Relaxed structures: MgLaRu

One point defect at a time was put into MgLaRu: Ru vacancy (next to 6 La and 3 Mg); La vacancy; H interstitial. The perfect cell has 27 atoms. Its lattice was held, and the atoms relaxed.

MgLaRu (P31m), relaxed in r2SCAN+D3(BJ)-ATM:
{"group": "P31m", "cell": {"a": 7.264, "c": 4.272}, "sites": [["La", "3c", 0, 0.4171, 0.9999], ["Mg", "3c", 0, 0.7634, 0.5002], ["Ru", "1a", 0, 0, 0.0006], ["Ru", "2b", "1/3", "2/3", 0.4995]]}

A neutral Ru vacancy (next to 6 La and 3 Mg) in MgLaRu (P31m), 27-atom cell, relaxed in r2SCAN:
{"group": "R3", "cell": {"a": 12.648, "c": 12.863}, "sites": [["La", "9b", 0.1892, 0.4755, 0.9835], ["La", "9b", 0.1904, 0.4692, 0.6711], ["La", "9b", 0.1953, 0.4618, 0.3414], ["Mg", "9b", 0.0672, 0.5855, 0.8216], ["Mg", "9b", 0.0744, 0.8234, 0.8388], ["Mg", "9b", 0.0809, 0.5803, 0.172], ["Ru", "3a", 0, 0, 0.1748], ["Ru", "3a", 0, 0, 0.8641], ["Ru", "9b", 0.0115, 0.3403, 0.8239], ["Ru", "9b", 0.035, 0.6914, 0.3348]]}

A neutral Ru vacancy (next to 6 La and 3 Mg) in MgLaRu (P31m), 27-atom cell, relaxed in PBEsol:
{"group": "R3", "cell": {"a": 12.508, "c": 12.714}, "sites": [["La", "9b", 0.1897, 0.4631, 0.3425], ["La", "9b", 0.1911, 0.4707, 0.9907], ["La", "9b", 0.1939, 0.4726, 0.6658], ["Mg", "9b", 0.076, 0.5854, 0.8276], ["Mg", "9b", 0.0778, 0.8229, 0.8334], ["Mg", "9b", 0.0801, 0.5865, 0.1723], ["Ru", "3a", 0, 0, 0.1688], ["Ru", "3a", 0, 0, 0.8388], ["Ru", "9b", 0, 0.3337, 0.498], ["Ru", "9b", 0.0046, 0.6559, 0.0006]]}

A neutral Ru vacancy (next to 6 La and 3 Mg) in MgLaRu (P31m), 27-atom cell, relaxed in r2SCAN+D3(BJ)-ATM:
{"group": "R3", "cell": {"a": 12.581, "c": 12.816}, "sites": [["La", "9b", 0.1892, 0.4754, 0.6514], ["La", "9b", 0.1906, 0.4695, 0.3371], ["La", "9b", 0.195, 0.4625, 0.008], ["Mg", "9b", 0.0684, 0.5858, 0.4886], ["Mg", "9b", 0.0747, 0.823, 0.5052], ["Mg", "9b", 0.0813, 0.5812, 0.8386], ["Ru", "3a", 0, 0, 0.5285], ["Ru", "3a", 0, 0, 0.8407], ["Ru", "9b", 0.0099, 0.3395, 0.4912], ["Ru", "9b", 0.033, 0.6906, 0.0013]]}

A neutral La vacancy in MgLaRu (P31m), 27-atom cell, relaxed in r2SCAN:
26
Lattice="3.6512 -6.324 -4.2876 -7.3023 0 -4.2876 3.6512 6.324 -4.2876" pbc="T T T"
Ru -0.085 0 -12.573
Mg 1.033 -1.518 -10.615
Mg 1.033 1.518 -10.615
Ru -0.485 0 -8.912
La -1.487 -2.548 -8.647
La -1.487 2.548 -8.647
Mg 0.99 -1.387 -6.762
Mg 4.953 0 -6.792
Mg 0.99 1.387 -6.762
Ru 0.166 -4.003 -6.668
Ru 0.166 4.003 -6.668
Ru 3.477 -2.436 -6.388
Mg -1.663 0 -6.442
Ru 3.477 2.436 -6.388
Ru -3.553 -2.06 -6.221
Ru -3.553 2.06 -6.221
Ru 0.497 0 -4.398
La 2.146 -3.568 -4.251
La 2.146 3.568 -4.251
La -1.425 -2.516 -4.247
La -4.199 0 -4.235
La 2.951 0 -4.192
La -1.425 2.516 -4.247
Mg 0.812 -1.4 -1.968
Mg 0.812 1.4 -1.968
Mg -2.034 0 -1.709

A neutral La vacancy in MgLaRu (P31m), 27-atom cell, relaxed in PBEsol:
26
Lattice="3.6109 -6.2542 -4.2379 -7.2218 0 -4.2379 3.6109 6.2542 -4.2379" pbc="T T T"
Ru -0.06 0 -12.413
Mg 1.04 -1.51 -10.437
Mg 1.04 1.51 -10.437
Ru -0.583 0 -8.873
La -1.478 -2.563 -8.529
La -1.478 2.563 -8.529
Mg 4.837 0 -6.801
Mg 1 -1.372 -6.729
Mg 1 1.372 -6.729
Ru 0.17 -3.957 -6.607
Ru 0.17 3.957 -6.607
Mg -1.647 0 -6.382
Ru 3.474 -2.361 -6.222
Ru -3.544 -2.023 -6.163
Ru -3.544 2.023 -6.163
Ru 3.474 2.361 -6.222
Ru 0.395 0 -4.363
La 2.135 -3.517 -4.18
La -1.377 -2.427 -4.209
La -4.175 0 -4.182
La 2.997 0 -4.155
La -1.377 2.427 -4.209
La 2.135 3.517 -4.18
Mg 0.811 -1.386 -1.955
Mg 0.811 1.386 -1.955
Mg -2.016 0 -1.685

A neutral La vacancy in MgLaRu (P31m), 27-atom cell, relaxed in r2SCAN+D3(BJ)-ATM:
26
Lattice="3.6319 -6.2907 -4.272 -7.2639 0 -4.272 3.6319 6.2907 -4.272" pbc="T T T"
Ru -0.062 0 -12.523
Mg 1.031 -1.509 -10.557
Mg 1.031 1.509 -10.557
Ru -0.49 0 -8.876
La -1.487 -2.546 -8.613
La -1.487 2.546 -8.613
Mg 0.984 -1.378 -6.753
Mg 4.933 0 -6.775
Mg 0.984 1.378 -6.753
Ru 0.162 -3.983 -6.612
Ru 0.162 3.983 -6.612
Ru 3.466 -2.414 -6.386
Mg -1.661 0 -6.417
Ru 3.466 2.414 -6.386
Ru -3.544 -2.056 -6.216
Ru -3.544 2.056 -6.216
Ru 0.481 0 -4.39
La 2.127 -3.547 -4.229
La -1.41 -2.499 -4.232
La -4.186 0 -4.206
La 2.946 0 -4.186
La -1.41 2.499 -4.232
La 2.127 3.547 -4.229
Mg 0.81 -1.391 -1.965
Mg 0.81 1.391 -1.965
Mg -2.01 0 -1.703

A neutral H interstitial in MgLaRu (P31m), 27-atom cell, relaxed in r2SCAN:
28
Lattice="3.6512 -6.324 -4.2876 -7.3023 0 -4.2876 3.6512 6.324 -4.2876" pbc="T T T"
Mg 0.816 1.414 -10.9
Mg 0.859 -1.524 -10.74
Mg -1.75 -0.018 -10.74
La 3.053 0.037 -8.659
La -1.494 2.663 -8.659
La -1.518 -2.629 -8.59
Ru 0.051 0.088 -8.635
Ru 3.725 2.088 -6.679
Ru -0.055 4.27 -6.679
Ru -0.043 -4.198 -6.536
Ru -3.614 -2.137 -6.536
Mg 0.863 -1.44 -6.478
Mg -1.678 0.027 -6.478
Mg 0.907 1.571 -6.485
Ru 3.592 -2.136 -6.348
Ru -3.646 2.043 -6.348
La -1.599 -2.769 -4.456
La 2.068 -3.67 -4.389
La -4.212 -0.044 -4.389
Ru 3.469 6.009 -4.381
La 3.069 0.03 -4.321
Ru 0.07 0.121 -4.347
H 0.913 1.582 -4.327
La -1.509 2.673 -4.321
La 2.207 3.823 -4.344
Mg 0.851 -1.519 -2.3
Mg -1.741 -0.022 -2.3
Mg 0.864 1.496 -2.137

A neutral H interstitial in MgLaRu (P31m), 27-atom cell, relaxed in PBEsol:
28
Lattice="3.6109 -6.2542 -4.2379 -7.2218 0 -4.2379 3.6109 6.2542 -4.2379" pbc="T T T"
Mg 0.857 -1.498 -10.671
Mg -1.726 -0.007 -10.671
Mg 0.84 1.455 -10.722
Ru 0.007 0.011 -8.552
La 3.005 0.007 -8.559
La -1.496 2.606 -8.559
La -1.497 -2.592 -8.53
Ru 3.63 2.08 -6.492
Ru -0.013 4.183 -6.492
Ru -0.023 -4.165 -6.423
Ru -3.596 -2.102 -6.423
Ru 3.589 -2.071 -6.395
Mg 0.846 -1.47 -6.397
Mg -1.697 -0.002 -6.397
Mg 0.864 1.496 -6.435
Ru -3.588 2.073 -6.395
La 2.081 -3.647 -4.322
La -1.565 -2.711 -4.337
La -4.199 -0.022 -4.322
La 3.043 0.022 -4.297
Ru 0.039 0.067 -4.291
H 0.882 1.528 -4.289
La -1.503 2.646 -4.297
La 2.126 3.682 -4.317
Ru 3.566 6.176 -4.332
Mg 0.856 -1.498 -2.23
Mg -1.725 -0.008 -2.23
Mg 0.87 1.506 -2.139

A neutral H interstitial in MgLaRu (P31m), 27-atom cell, relaxed in r2SCAN+D3(BJ)-ATM:
28
Lattice="3.6319 -6.2907 -4.272 -7.2639 0 -4.272 3.6319 6.2907 -4.272" pbc="T T T"
Mg 0.814 1.41 -10.861
Mg 0.854 -1.514 -10.705
Mg -1.738 -0.017 -10.705
La -1.51 -2.616 -8.563
La 3.038 0.032 -8.627
Ru 0.048 0.083 -8.603
La -1.491 2.647 -8.627
Ru 3.7 2.076 -6.641
Ru -0.052 4.243 -6.641
Ru -0.04 -4.179 -6.511
Ru -3.599 -2.124 -6.511
Mg 0.856 -1.436 -6.452
Mg -1.671 0.023 -6.452
Mg 0.899 1.558 -6.459
Ru 3.578 -2.121 -6.337
Ru -3.626 2.038 -6.337
La 2.06 -3.649 -4.374
La -1.592 -2.757 -4.431
La -4.191 -0.041 -4.374
Ru 3.46 5.992 -4.368
La 3.059 0.033 -4.309
Ru 0.064 0.111 -4.33
H 0.908 1.573 -4.31
La -1.501 2.666 -4.309
La 2.193 3.798 -4.332
Mg 0.849 -1.511 -2.291
Mg -1.733 -0.02 -2.291
Mg 0.86 1.489 -2.132
